Relaxed structures from a DFT study of interstitial O in AlSb (F-43m)

They can include metastable forms and reference structures, such as a clean host or a free molecule. Learned potentials proposed many of the starting structures, and made any amorphous part.

A periodic cell (Al27OSb27, charge -2), relaxed in r2SCAN+rVV10:
55
Lattice="9.2372 0 -9.2372 0 9.2372 -9.2372 9.2372 9.2372 0" pbc="T T T"
Sb 10.764 10.803 -16.917
Sb 13.905 13.834 -16.908
Sb 16.922 16.967 -16.917
Al 9.217 6.18 -15.358
Al 12.311 9.274 -15.353
Al 12.659 15.083 -14.896
Sb 13.906 10.81 -13.898
Sb 16.914 13.837 -13.894
Sb 10.758 7.732 -13.825
Sb 7.718 10.774 -13.804
Sb 10.537 13.871 -13.848
Sb 13.851 17.21 -13.846
O 13.589 14.153 -13.585
Al 12.668 12.836 -12.661
Al 14.898 15.081 -12.652
Al 9.212 3.133 -12.304
Al 12.305 6.17 -12.3
Al 15.358 9.272 -12.302
Al 6.152 12.321 -12.296
Al 9.224 9.22 -12.17
Sb 7.543 7.516 -10.953
Sb 10.928 10.869 -10.927
Sb 13.83 7.729 -10.751
Sb 16.923 10.803 -10.759
Sb 10.774 16.941 -10.775
Sb 10.75 4.657 -10.741
Sb 4.615 10.808 -10.715
Sb 7.674 13.853 -10.712
Sb 13.849 13.871 -10.528
Al 6.197 9.135 -9.32
Al 9.317 12.232 -9.319
Al 9.238 0.012 -9.233
Al 6.168 3.066 -9.154
Al 12.312 3.132 -9.203
Al 15.366 6.177 -9.21
Al 9.219 6.304 -9.221
Al 12.173 9.218 -9.225
Al 3.028 6.189 -9.141
Sb 7.792 10.653 -7.795
Sb 7.695 4.658 -7.692
Sb 4.605 7.736 -7.661
Sb 13.804 10.77 -7.718
Sb 10.709 13.854 -7.675
Sb 10.948 7.519 -7.549
Al 6.277 12.218 -6.268
Al 6.175 0.111 -6.173
Al 9.16 3.068 -6.165
Al 9.316 9.134 -6.201
Al 12.292 12.319 -6.155
Al 6.136 6.157 -6.137
Sb 4.596 4.612 -4.602
Sb 7.66 7.737 -4.605
Sb 10.711 10.806 -4.617
Al 3.035 0.109 -3.037
Al 9.142 6.189 -3.031

A periodic cell (Al27OSb27), relaxed in r2SCAN+rVV10:
55
Lattice="9.2372 0 -9.2372 0 9.2372 -9.2372 9.2372 9.2372 0" pbc="T T T"
Al 18.307 18.464 -18.312
Sb 13.868 13.701 -17.024
Sb 10.731 10.766 -16.901
Sb 16.816 16.859 -16.817
Al 12.335 15.245 -15.541
Al 12.296 9.223 -15.387
Al 9.251 12.358 -15.358
Sb 14.124 16.599 -14.127
Sb 13.849 10.754 -13.851
Sb 17.022 13.703 -13.866
Sb 10.77 7.673 -13.846
Sb 7.721 10.804 -13.818
Sb 10.803 13.898 -13.832
O 12.747 17.023 -12.766
Al 9.24 9.214 -12.306
Al 15.387 9.225 -12.298
Al 12.316 12.303 -12.324
Al 15.539 15.251 -12.332
Al 9.247 15.417 -12.283
Al 2.884 9.24 -12.109
Sb 10.77 4.584 -10.766
Sb 7.704 7.662 -10.784
Sb 13.849 7.672 -10.769
Sb 4.627 10.736 -10.799
Sb 10.782 10.767 -10.778
Sb 7.711 13.837 -10.776
Sb 13.816 13.908 -10.815
Sb 16.891 10.77 -10.729
Sb 10.594 16.955 -10.587
Al 3.046 12.212 -9.278
Al 15.342 12.366 -9.258
Al 9.233 6.13 -9.225
Al 6.146 9.197 -9.248
Al 12.312 9.212 -9.238
Al 9.234 12.286 -9.229
Al 6.136 15.339 -9.247
Al 12.283 15.418 -9.234
Sb 7.68 4.61 -7.687
Sb 4.602 7.689 -7.687
Sb 10.791 7.665 -7.697
Sb 7.718 10.706 -7.71
Sb 13.815 10.808 -7.718
Sb 10.776 13.838 -7.703
Al 6.176 12.241 -6.176
Al 6.137 0.108 -6.139
Al 3.063 3.081 -6.138
Al 6.155 6.16 -6.149
Al 9.257 9.198 -6.135
Al 9.245 15.343 -6.132
Sb 4.617 4.616 -4.613
Sb 7.692 7.689 -4.598
Sb 10.803 10.739 -4.61
Al 6.146 3.081 -3.064
Al 3.068 6.13 -3.066
Al 9.272 12.217 -3.038

A periodic cell (Al27OSb27, charge -1, atomic moments summing to 0.5 μB), relaxed in r2SCAN+rVV10:
55
Lattice="9.2372 0 -9.2372 0 9.2372 -9.2372 9.2372 9.2372 0" pbc="T T T"
Sb 10.763 10.798 -16.922
Sb 13.906 13.82 -16.912
Sb 16.923 16.963 -16.917
Al 9.209 6.18 -15.361
Al 12.302 9.275 -15.361
Al 12.674 15.09 -14.906
Sb 13.891 10.789 -13.884
Sb 16.918 13.821 -13.894
Sb 10.761 7.715 -13.834
Sb 7.705 10.78 -13.809
Sb 10.531 13.854 -13.842
Sb 13.85 17.215 -13.845
O 13.6 14.161 -13.594
Al 12.682 12.848 -12.674
Al 14.908 15.09 -12.665
Al 9.215 3.129 -12.3
Al 12.303 6.168 -12.297
Al 15.368 9.273 -12.295
Al 9.205 9.209 -12.216
Sb 7.533 7.5 -10.948
Sb 10.866 10.822 -10.867
Sb 13.84 7.715 -10.754
Sb 16.928 10.798 -10.758
Sb 10.775 16.942 -10.775
Sb 10.751 4.649 -10.743
Sb 4.612 10.81 -10.72
Sb 7.665 13.865 -10.73
Sb 13.844 13.857 -10.521
Al 6.196 9.15 -9.329
Al 9.295 12.296 -9.297
Al 9.238 0.011 -9.232
Al 6.179 3.063 -9.156
Al 12.308 3.129 -9.206
Al 15.368 6.18 -9.204
Al 9.221 6.293 -9.225
Al 12.217 9.209 -9.207
Al 3.036 6.208 -9.143
Sb 7.793 10.651 -7.796
Sb 7.692 4.656 -7.689
Sb 4.612 7.744 -7.661
Sb 13.808 10.779 -7.706
Sb 10.726 13.864 -7.665
Sb 10.941 7.502 -7.542
Al 6.271 12.218 -6.261
Al 6.179 0.108 -6.178
Al 9.161 3.064 -6.177
Al 9.325 9.148 -6.2
Al 3.058 3.09 -6.144
Al 6.139 6.168 -6.139
Sb 4.599 4.622 -4.603
Sb 7.662 7.743 -4.612
Sb 10.716 10.807 -4.614
Al 6.143 3.092 -3.062
Al 3.032 0.113 -3.034
Al 9.147 6.207 -3.038

A periodic cell (Al27OSb27), relaxed in r2SCAN+rVV10:
55
Lattice="9.2372 0 -9.2372 0 9.2372 -9.2372 9.2372 9.2372 0" pbc="T T T"
Al 15.382 15.406 -18.431
Sb 10.75 10.813 -16.894
Sb 13.833 13.877 -16.89
Sb 16.938 16.937 -16.9
Al 12.271 9.218 -15.395
Al 6.155 9.151 -15.286
Al 9.235 12.311 -15.299
Al 15.416 12.43 -15.283
Al 12.287 15.394 -15.349
Sb 10.745 7.673 -13.862
Sb 13.851 10.723 -13.897
Sb 7.664 10.764 -13.798
Sb 10.786 13.857 -13.761
Sb 16.839 14.133 -13.796
Sb 13.735 16.972 -13.775
Al 12.177 12.082 -12.35
Al 12.282 6.164 -12.288
Al 9.137 9.125 -12.304
Al 15.363 9.22 -12.288
Al 6.136 12.328 -12.265
Al 18.333 12.471 -12.336
Al 9.237 15.426 -12.246
Al 5.718 6.276 -11.936
Sb 14.213 13.15 -11.054
Sb 16.893 10.809 -10.773
Sb 10.703 17.075 -10.761
Sb 10.73 4.64 -10.745
Sb 7.597 7.684 -10.679
Sb 13.832 7.688 -10.744
Sb 10.665 10.648 -10.733
Sb 4.59 10.804 -10.729
Sb 7.689 13.872 -10.741
O 13.553 15.194 -10.725
Al 3.242 6.426 -9.39
Al 9.175 0.063 -9.187
Al 12.289 3.117 -9.203
Al 9.194 6.158 -9.195
Al 12.285 9.194 -9.188
Al 9.271 12.353 -9.219
Al 6.186 9.348 -9.145
Al 6.196 2.919 -8.967
Sb 10.971 13.935 -7.885
Sb 7.695 4.622 -7.606
Sb 10.722 7.689 -7.637
Sb 4.673 7.766 -7.635
Sb 7.711 10.904 -7.614
Sb 13.8 10.664 -7.55
Al 3.056 3.133 -6.157
Al 9.309 15.332 -6.244
Al 6.148 6.179 -6.091
Al 9.217 9.289 -6.12
Sb 4.604 4.63 -4.58
Sb 7.71 7.717 -4.577
Sb 10.676 10.927 -4.605
Al 2.975 0.138 -3.08

A periodic cell (Al27OSb27), relaxed in r2SCAN+rVV10:
55
Lattice="9.2372 0 -9.2372 0 9.2372 -9.2372 9.2372 9.2372 0" pbc="T T T"
Sb 13.862 13.864 -16.955
Sb 16.955 16.93 -16.959
Sb 10.784 10.765 -16.937
Sb 10.854 7.655 -13.904
Sb 7.753 10.752 -13.897
Sb 13.876 10.781 -13.898
Sb 10.795 13.863 -13.881
Sb 16.945 13.863 -13.877
Sb 13.869 16.942 -13.882
Al 9.318 9.211 -12.378
Al 12.345 12.319 -12.355
Al 6.18 6.175 -12.338
Al 6.271 12.264 -12.294
Al 18.449 12.307 -12.321
Al 12.184 6.096 -12.191
Sb 7.733 7.732 -10.83
Sb 13.88 7.656 -10.846
Sb 4.596 10.827 -10.825
Sb 10.811 10.779 -10.817
Sb 16.911 10.757 -10.799
Sb 7.74 13.891 -10.797
Sb 13.873 13.869 -10.813
Sb 10.792 16.947 -10.795
Sb 10.642 4.604 -10.669
Al 6.208 9.342 -9.356
Al 3.129 6.192 -9.27
Al 12.352 9.209 -9.308
Al 9.298 12.345 -9.276
Al 15.4 12.327 -9.265
Al 12.301 3.088 -9.232
Al 9.152 6.188 -9.178
Sb 4.668 7.835 -7.867
Sb 7.643 4.627 -7.665
Sb 10.801 7.714 -7.74
Sb 13.875 10.748 -7.748
Sb 7.735 10.827 -7.75
Sb 10.823 13.889 -7.723
Al 6.221 6.405 -6.292
Al 9.255 3.096 -6.189
Al 12.323 6.169 -6.184
Al 3.135 9.221 -6.208
Al 15.414 9.231 -6.184
Al 9.273 9.274 -6.221
Al 12.251 12.209 -6.238
Al 6.178 12.326 -6.19
Al 9.255 15.391 -6.176
O 4.983 5.84 -5.274
Sb 7.787 7.765 -4.669
Sb 10.749 10.761 -4.621
Sb 4.3 4.276 -4.323
Al 9.266 6.188 -3.124
Al 6.177 9.216 -3.142
Al 12.326 9.235 -3.107
Al 6.166 6.157 -0.019
Al 9.245 9.246 -0.024

A periodic cell (Al64OSb64, charge -1, atomic moments summing to 0.5 μB), relaxed in r2SCAN+rVV10:
129
Lattice="-12.3163 0 12.3163 0 12.3163 12.3163 -12.3163 12.3163 0" pbc="T T T"
Al -6.098 6.12 0.088
Al -9.259 9.268 0.067
Al -3.076 0.001 3.076
Al -9.235 6.166 3.076
Sb -4.613 4.623 4.609
Sb -7.691 7.707 4.614
Sb -10.777 10.782 4.613
Sb -13.852 13.861 4.614
Al -6.112 0.11 6.108
Al -0.088 6.124 6.1
Al -9.239 3.08 6.157
Al -3.076 3.085 6.158
Al -12.316 6.163 6.156
Al -6.155 6.159 6.153
Al -15.4 9.239 6.165
Al -9.234 9.242 6.154
Al -12.317 12.318 6.161
Sb -7.698 4.623 7.695
Sb -10.776 7.707 7.698
Sb -4.615 7.706 7.688
Sb -13.864 10.786 7.7
Sb -7.69 10.786 7.69
Sb -16.901 13.879 7.713
Sb -10.775 13.865 7.688
Sb -13.869 16.916 7.706
Al -6.159 3.082 9.238
Al -15.39 6.183 9.233
Al -9.238 6.162 9.236
Al -3.077 6.167 9.234
Al -12.321 9.247 9.238
Al -6.154 9.242 9.233
Al -9.23 12.33 9.231
Al -9.263 0.09 9.26
Al -0.068 9.266 9.255
Al -15.452 12.256 9.273
Al -12.266 15.437 9.254
Sb -17.087 10.599 10.594
Sb -10.646 17.04 10.647
Sb -13.856 13.846 10.747
Sb -10.78 4.624 10.778
Sb -13.863 7.718 10.784
Sb -7.699 7.707 10.774
Sb -10.771 10.789 10.771
Sb -4.613 10.782 10.774
Sb -20.001 13.875 10.81
Sb -7.689 13.865 10.776
Sb -16.933 16.942 10.774
Sb -13.869 20.009 10.804
Al -18.417 12.234 12.219
Al -12.244 18.448 12.242
Al -15.387 3.084 12.313
Al -9.23 3.097 12.326
Al -12.315 6.183 12.314
Al -6.158 6.163 12.315
Al -9.237 9.247 12.321
Al -15.443 9.311 12.252
Al -12.314 12.335 12.313
Al -6.162 12.317 12.316
Al -15.38 15.389 12.293
Al -9.261 15.435 12.267
Al -15.406 21.551 12.327
Sb -13.844 10.77 13.842
Sb -16.928 13.814 13.794
Sb -13.81 16.927 13.807
Sb -13.853 4.632 13.853
Sb -16.899 7.731 13.863
Sb -10.785 7.719 13.861
Sb -19.996 10.813 13.86
Sb -7.701 10.788 13.864
Sb -10.749 13.845 13.855
Sb -23.091 13.858 13.85
Sb -4.615 13.86 13.852
Sb -20.012 16.946 13.863
Sb -7.709 16.915 13.867
Sb -16.936 20.014 13.865
Sb -10.807 20.009 13.868
Sb -13.853 23.095 13.85
Al -18.455 15.358 15.338
Al -12.312 3.086 15.387
Al -15.392 6.179 15.392
Al -9.235 6.185 15.391
Al -18.469 9.249 15.388
Al -6.167 9.24 15.399
Al -12.252 9.314 15.443
Al -21.544 12.329 15.397
Al -15.372 12.327 15.37
Al -12.296 15.388 15.377
Al -6.161 15.399 15.39
Al -15.355 18.463 15.353
Al -12.329 21.553 15.404
Al -9.283 12.253 15.452
Sb -13.862 7.731 16.896
Sb -16.923 10.794 16.922
Sb -13.794 13.813 16.926
Sb -20.007 13.87 16.926
Sb -7.717 13.877 16.897
Sb -23.091 16.945 16.925
Sb -16.854 16.851 16.854
Sb -10.776 16.941 16.931
Sb -19.968 19.972 16.921
Sb -13.866 20.014 16.934
Sb -16.937 23.1 16.936
Sb -10.589 10.594 17.087
Al -12.219 12.23 18.41
Al -18.383 18.391 18.382
Al -15.388 9.248 18.467
Al -18.465 12.327 18.464
Al -21.547 15.406 18.467
Al -15.339 15.357 18.453
Al -21.187 21.226 18.944
Sb -13.859 10.812 19.992
Sb -16.926 13.869 20.005
Sb -10.812 13.873 19.996
Sb -19.971 16.912 19.972
Sb -13.863 16.945 20.01
Sb -23.332 19.984 19.999
Sb -16.921 19.972 19.969
Sb -19.994 23.361 19.992
O -20.254 20.308 20.254
Al -21.161 18.989 21.159
Al -18.945 21.227 21.184
Al -15.396 12.328 21.541
Al -18.468 15.404 21.548
Al -12.326 15.412 21.542
Sb -13.851 13.858 23.09
Sb -16.924 16.943 23.09
Sb -23.076 23.084 23.075
Sb -20 19.982 23.336
Al -24.619 24.625 24.618

A periodic cell (Al64OSb64, charge -2), relaxed in r2SCAN+rVV10:
129
Lattice="-12.3163 0 12.3163 0 12.3163 12.3163 -12.3163 12.3163 0" pbc="T T T"
Al -6.112 6.119 0.084
Al -9.257 9.25 0.068
Al -15.388 12.314 3.077
Sb -4.604 4.61 4.612
Sb -7.691 7.69 4.615
Sb -10.774 10.77 4.612
Sb -13.846 13.853 4.62
Al -6.106 0.091 6.119
Al -0.078 6.111 6.12
Al -6.149 6.147 6.154
Al -15.391 9.236 6.172
Al -9.23 9.233 6.155
Al -12.305 12.315 6.168
Al -15.383 15.393 6.172
Sb -7.688 4.607 7.699
Sb -10.772 7.695 7.7
Sb -4.606 7.684 7.697
Sb -13.856 10.787 7.706
Sb -7.686 10.773 7.696
Sb -16.889 13.861 7.719
Sb -10.772 13.862 7.705
Sb -13.847 16.892 7.722
Al -15.394 6.177 9.234
Al -9.229 6.15 9.239
Al -12.316 9.239 9.24
Al -6.146 9.227 9.236
Al -9.224 12.321 9.237
Al -18.465 15.381 9.244
Al -15.378 18.462 9.241
Al -9.254 0.069 9.259
Al -0.064 9.246 9.258
Al -15.436 12.252 9.306
Al -12.241 15.436 9.307
Sb -17.064 10.586 10.594
Sb -10.576 17.067 10.588
Sb -10.774 4.612 10.778
Sb -13.857 7.708 10.788
Sb -7.684 7.687 10.783
Sb -10.762 10.774 10.779
Sb -4.605 10.769 10.777
Sb -13.832 13.837 10.755
Sb -19.994 13.858 10.813
Sb -7.692 13.863 10.784
Sb -16.915 16.916 10.784
Sb -13.851 19.985 10.811
Al -18.402 12.214 12.221
Al -12.211 18.387 12.218
Al -15.389 3.079 12.31
Al -12.309 6.17 12.317
Al -9.223 9.233 12.327
Al -15.435 9.303 12.261
Al -12.308 12.318 12.33
Al -6.157 12.312 12.313
Al -21.539 15.4 12.328
Al -15.363 15.362 12.313
Al -9.292 15.438 12.254
Al -18.456 18.46 12.323
Al -15.391 21.533 12.324
Sb -16.923 13.792 13.806
Sb -13.792 16.919 13.808
Sb -13.849 4.62 13.853
Sb -16.896 7.716 13.861
Sb -10.773 7.702 13.867
Sb -13.832 10.749 13.853
Sb -19.996 10.803 13.859
Sb -7.688 10.78 13.866
Sb -23.091 13.85 13.851
Sb -10.734 13.839 13.852
Sb -4.612 13.855 13.852
Sb -20.003 16.93 13.869
Sb -7.711 16.901 13.857
Sb -16.922 20.004 13.87
Sb -10.806 19.986 13.857
Sb -13.849 23.089 13.852
Al -15.387 6.17 15.393
Al -18.47 9.235 15.388
Al -12.241 9.295 15.449
Al -9.282 12.248 15.448
Al -21.541 12.32 15.399
Al -15.365 12.301 15.379
Al -18.445 15.341 15.351
Al -24.625 15.394 15.393
Al -12.295 15.364 15.379
Al -6.163 15.395 15.39
Al -15.339 18.442 15.353
Al -21.539 18.484 15.402
Al -9.233 18.468 15.386
Al -18.472 21.546 15.401
Al -12.32 21.535 15.396
Sb -13.85 7.711 16.902
Sb -16.921 10.771 16.929
Sb -13.793 13.796 16.935
Sb -20.008 13.86 16.935
Sb -7.705 13.863 16.902
Sb -16.846 16.846 16.855
Sb -23.086 16.932 16.933
Sb -10.773 16.925 16.93
Sb -19.96 19.97 16.923
Sb -13.86 20.009 16.936
Sb -16.926 23.095 16.936
Sb -10.576 10.586 17.076
Al -12.211 12.211 18.409
Al -18.375 18.384 18.383
Al -15.38 9.229 18.473
Al -18.461 12.314 18.467
Al -15.342 15.344 18.455
Al -21.542 15.399 18.485
Al -9.233 15.384 18.474
Al -12.312 18.468 18.47
Al -21.193 21.207 18.956
Sb -13.854 10.8 19.998
Sb -16.93 13.863 20.013
Sb -10.806 13.858 19.998
Sb -19.96 16.922 19.967
Sb -13.863 16.937 20.012
Sb -23.321 19.99 19.993
Sb -16.918 19.974 19.969
Sb -19.988 23.339 19.995
O -20.266 20.286 20.269
Al -21.181 18.968 21.186
Al -18.955 21.206 21.197
Al -15.395 12.318 21.54
Al -18.478 15.402 21.549
Al -12.322 15.4 21.541
Sb -13.849 13.85 23.09
Sb -16.927 16.938 23.091
Sb -23.075 23.073 23.076
Sb -19.99 19.994 23.326
Al -24.616 24.615 24.617

A periodic cell (Al64OSb64), relaxed in r2SCAN+rVV10:
129
Lattice="-12.3163 0 12.3163 0 12.3163 12.3163 -12.3163 12.3163 0" pbc="T T T"
Al -0.146 0.03 0.142
Al -6.171 3.106 3.073
Al -0.028 3.084 3.111
Al -3.087 6.168 3.084
Al -6.167 9.244 3.078
Al -9.255 12.313 3.084
Sb -4.626 4.629 4.625
Sb -7.705 7.703 4.619
Sb -10.789 10.769 4.623
Sb -13.882 13.846 4.639
Al -6.149 0.097 6.145
Al -9.252 3.093 6.175
Al -3.076 3.104 6.168
Al -6.163 6.171 6.162
Al -9.246 9.234 6.162
Al -3.079 9.245 6.164
Al -12.326 12.309 6.164
Al -6.165 12.312 6.162
Al -9.247 15.386 6.159
Sb -7.701 4.63 7.7
Sb -10.781 7.689 7.701
Sb -4.619 7.703 7.703
Sb -13.86 10.763 7.701
Sb -7.704 10.771 7.702
Sb -10.785 13.849 7.702
Sb -16.924 13.887 7.723
Sb -13.848 16.954 7.704
Al -9.248 6.15 9.247
Al -3.083 6.163 9.245
Al -12.322 9.223 9.243
Al -6.164 9.234 9.243
Al -15.391 12.31 9.237
Al -9.243 12.31 9.241
Al -12.313 15.403 9.238
Al -6.165 15.388 9.242
Al -6.176 3.092 9.251
Al -3.087 12.314 9.252
Al -9.425 0.025 9.421
Sb -10.786 4.605 10.785
Sb -13.859 7.678 10.779
Sb -7.702 7.69 10.779
Sb -16.936 10.767 10.764
Sb -10.78 10.766 10.778
Sb -4.625 10.77 10.786
Sb -20.023 13.85 10.77
Sb -7.704 13.849 10.781
Sb -13.854 13.856 10.773
Sb -16.937 16.934 10.781
Sb -10.772 16.947 10.771
Sb -13.852 20.017 10.771
Al -12.326 6.144 12.324
Al -15.396 9.231 12.311
Al -9.245 9.223 12.319
Al -18.492 12.302 12.303
Al -12.315 12.314 12.314
Al -6.167 12.309 12.323
Al -21.574 15.36 12.311
Al -15.398 15.388 12.315
Al -9.239 15.402 12.312
Al -3.115 15.402 12.339
Al -18.489 18.458 12.319
Al -12.318 18.478 12.315
Al -15.404 21.538 12.319
Sb -13.85 10.765 13.849
Sb -16.93 13.827 13.839
Sb -20.016 16.876 13.829
Sb -7.708 16.956 13.845
Sb -10.775 20.017 13.85
Sb -13.873 4.615 13.869
Sb -16.942 7.705 13.856
Sb -10.78 7.679 13.858
Sb -20.028 10.78 13.858
Sb -7.704 10.763 13.858
Sb -4.643 13.848 13.879
Sb -23.125 13.866 13.89
Sb -10.774 13.856 13.852
Sb -13.851 16.925 13.85
Sb -16.937 19.991 13.852
Sb -13.949 23.067 13.945
Al -21.576 18.388 15.344
Al -12.312 9.232 15.395
Al -15.391 12.3 15.391
Al -9.24 12.31 15.39
Al -18.473 15.357 15.383
Al -12.316 15.388 15.397
Al -15.395 18.454 15.394
Al -9.249 18.48 15.398
Al -18.482 21.527 15.383
Al -12.322 21.538 15.402
Al -15.463 24.622 15.458
Sb -19.989 19.884 16.838
Sb -13.858 7.705 16.939
Sb -16.939 10.776 16.937
Sb -10.765 10.767 16.937
Sb -20.024 13.846 16.937
Sb -13.839 13.827 16.93
Sb -7.726 13.889 16.921
Sb -16.918 16.884 16.918
Sb -10.782 16.935 16.937
Sb -13.855 19.992 16.934
Sb -23.116 16.936 16.96
Sb -16.987 23.06 16.983
Al -21.537 21.414 18.323
Al -12.306 6.197 18.501
Al -12.302 12.304 18.494
Al -15.383 15.357 18.472
Al -18.459 18.413 18.456
Al -12.323 18.459 18.486
Al -15.387 21.528 18.479
Sb -19.729 22.758 19.724
Sb -13.86 10.781 20.026
Sb -16.94 13.847 20.02
Sb -10.773 13.856 20.024
Sb -20.022 16.923 20.016
Sb -13.835 16.881 20.015
Sb -16.843 19.886 19.987
Sb -23.076 20.063 20.033
O -21.088 23.231 21.062
Al -21.548 18.488 21.544
Al -18.328 21.418 21.536
Al -12.307 9.285 21.591
Al -12.316 15.365 21.572
Al -15.35 18.391 21.575
Sb -13.894 13.867 23.121
Sb -16.967 16.936 23.113
Sb -20.038 20.065 23.072
Sb -23.271 23.151 23.269
Al -18.506 18.515 24.619
Al -21.595 21.601 24.622

A periodic cell (Al27OSb27, charge -2), relaxed in r2SCAN+rVV10:
55
Lattice="9.2372 0 -9.2372 0 9.2372 -9.2372 9.2372 9.2372 0" pbc="T T T"
Sb 13.859 13.856 -17.075
Sb 10.778 10.785 -16.934
Sb 16.928 16.935 -16.928
Al 15.055 12.674 -15.044
Al 12.709 15.02 -15.006
Sb 13.857 10.651 -13.854
Sb 10.633 13.861 -13.857
O 13.858 13.864 -13.854
Sb 17.083 13.861 -13.853
Sb 13.856 17.098 -13.856
Sb 10.769 7.716 -13.831
Sb 7.728 10.758 -13.826
Al 12.693 12.708 -12.688
Al 15.005 15.017 -12.707
Al 6.163 12.309 -12.312
Al 9.233 9.216 -12.175
Sb 7.548 7.552 -10.927
Sb 10.883 10.881 -10.887
Sb 10.762 4.65 -10.759
Sb 13.834 7.715 -10.766
Sb 16.936 10.784 -10.776
Sb 7.72 13.832 -10.752
Sb 10.783 16.938 -10.784
Sb 4.648 10.757 -10.747
Sb 13.856 13.863 -10.626
Al 6.176 3.066 -9.189
Al 3.059 6.178 -9.186
Al 9.233 6.311 -9.241
Al 6.296 9.214 -9.241
Al 12.174 9.218 -9.241
Al 9.234 12.172 -9.239
Al 9.237 18.469 -9.235
Sb 7.715 4.649 -7.715
Sb 4.639 7.716 -7.706
Sb 13.827 10.753 -7.733
Sb 10.748 13.831 -7.725
Sb 10.915 7.561 -7.561
Sb 7.592 10.874 -7.588
Al 9.237 9.211 -6.292
Al 6.176 0.063 -6.175
Al 9.191 3.066 -6.175
Al 6.151 6.148 -6.153
Al 0.052 6.177 -6.174
Al 3.064 9.204 -6.171
Al 12.308 12.305 -6.17
Sb 4.617 4.595 -4.624
Sb 7.705 7.712 -4.638
Sb 10.744 10.754 -4.65
Al 3.062 0.062 -3.063
Al 0.051 3.064 -3.061
Al 3.088 6.147 -3.086
Al 9.19 6.175 -3.06
Al 6.173 9.202 -3.061
Al 3.064 3.065 -0.046
Al 6.175 6.174 -0.047

A periodic cell (Al27OSb27), relaxed in r2SCAN+rVV10:
55
Lattice="9.2372 0 -9.2372 0 9.2372 -9.2372 9.2372 9.2372 0" pbc="T T T"
Al 15.29 15.267 -18.368
O 11.026 10.842 -18.269
Sb 16.977 16.958 -17.171
Sb 13.624 13.621 -16.989
Sb 10.388 10.502 -16.216
Al 18.406 15.464 -15.484
Al 15.48 18.407 -15.513
Al 15.327 12.293 -15.403
Al 12.292 15.333 -15.414
Al 12.401 9.175 -15.135
Sb 13.904 16.893 -13.969
Sb 7.706 10.722 -13.854
Sb 16.883 13.893 -13.942
Sb 10.739 7.608 -13.777
Sb 13.933 10.777 -13.7
Sb 10.807 13.959 -13.679
Al 18.415 12.37 -12.386
Al 9.247 9.215 -12.262
Al 15.384 15.395 -12.334
Al 15.466 9.207 -12.179
Al 12.329 12.313 -12.228
Al 9.21 15.471 -12.185
Sb 4.674 10.724 -10.9
Sb 10.714 4.64 -10.82
Sb 7.667 7.689 -10.758
Sb 10.857 16.992 -10.768
Sb 13.861 7.653 -10.721
Sb 10.775 10.764 -10.73
Sb 16.991 10.84 -10.73
Sb 7.664 13.85 -10.737
Sb 13.878 13.884 -10.725
Al 6.169 3.085 -9.198
Al 3.08 6.176 -9.202
Al 9.238 6.179 -9.229
Al 12.331 9.222 -9.207
Al 6.144 9.257 -9.232
Al 9.23 12.32 -9.215
Sb 7.676 4.676 -7.677
Sb 10.769 7.699 -7.673
Sb 4.575 7.767 -7.664
Sb 7.683 10.777 -7.683
Sb 13.866 10.779 -7.677
Sb 10.771 13.871 -7.685
Al 3.076 3.086 -6.155
Al 6.137 6.221 -6.134
Al 9.232 9.249 -6.137
Al 9.158 3.322 -5.942
Sb 4.63 4.624 -4.623
Sb 7.706 7.715 -4.574
Sb 10.774 10.794 -4.611
Al 12.369 9.186 -3.19
Al 6.199 3.088 -3.11
Al 3.099 6.128 -3.043
Al 2.922 2.879 -0.262
Al 0.405 0.371 -0.085
